Relaxed structures: GeO2

The amount of Cd in GeO2 was varied, by putting it in place of one Ge atom in cells of 48, 24 and 12 atoms. In each cell the atoms and the lattice relaxed.

Cd substituting for Ge in GeO2 (P41212), 6.25% Cd, spin-polarized, relaxed in PBEsol:
{"group": "C2", "cell": {"a": 14.066, "b": 14.015, "c": 10.11, "beta": 133.77}, "sites": [["Cd", "2a", 0, 0.0824, 0], ["Ge", "2a", 0, 0.6008, 0], ["Ge", "2b", 0, 0.1558, 0.5], ["Ge", "2b", 0, 0.6652, 0.5], ["Ge", "4c", 0.0259, 0.7594, 0.2437], ["Ge", "4c", 0.0548, 0.2449, 0.272], ["Ge", "4c", 0.1961, 0.4936, 0.7446], ["Ge", "4c", 0.2205, 0.0022, 0.7547], ["Ge", "4c", 0.2308, 0.3334, 0.9926], ["Ge", "4c", 0.2468, 0.9163, 0.4918], ["O", "4c", 0.074, 0.7413, 0.4547], ["O", "4c", 0.083, 0.2322, 0.4699], ["O", "4c", 0.0857, 0.6654, 0.2029], ["O", "4c", 0.1103, 0.2552, 0.9414], ["O", "4c", 0.1107, 0.5988, 0.7028], ["O", "4c", 0.1112, 0.0911, 0.7052], ["O", "4c", 0.1141, 0.8623, 0.2815], ["O", "4c", 0.118, 0.5264, 0.0395], ["O", "4c", 0.1234, 0.1465, 0.2548], ["O", "4c", 0.1378, 0.3969, 0.7849], ["O", "4c", 0.1418, 0.0004, 0.0451], ["O", "4c", 0.1423, 0.766, 0.9589], ["O", "4c", 0.1437, 0.3467, 0.3094], ["O", "4c", 0.1632, 0.477, 0.5439], ["O", "4c", 0.1834, 0.8944, 0.7997], ["O", "4c", 0.1866, 0.9976, 0.5517]]}

Cd substituting for Ge in GeO2 (P41212), 12.5% Cd, spin-polarized, relaxed in PBEsol:
{"group": "C2", "cell": {"a": 16.138, "b": 6.927, "c": 7.242, "beta": 114.8}, "sites": [["Cd", "2a", 0, 0.8393, 0], ["Ge", "2b", 0, 0.3392, 0.5], ["Ge", "4c", 0.1254, 0.4869, 0.936], ["Ge", "4c", 0.1314, 0.0081, 0.4799], ["Ge", "4c", 0.2429, 0.1702, 0.2387], ["O", "4c", 0.0209, 0.4833, 0.7165], ["O", "4c", 0.0271, 0.9645, 0.2758], ["O", "4c", 0.1055, 0.2188, 0.583], ["O", "4c", 0.123, 0.6859, 0.0843], ["O", "4c", 0.1372, 0.2742, 0.081], ["O", "4c", 0.1626, 0.8254, 0.6648], ["O", "4c", 0.2275, 0.4993, 0.9031], ["O", "4c", 0.2289, 0.0442, 0.4337]]}
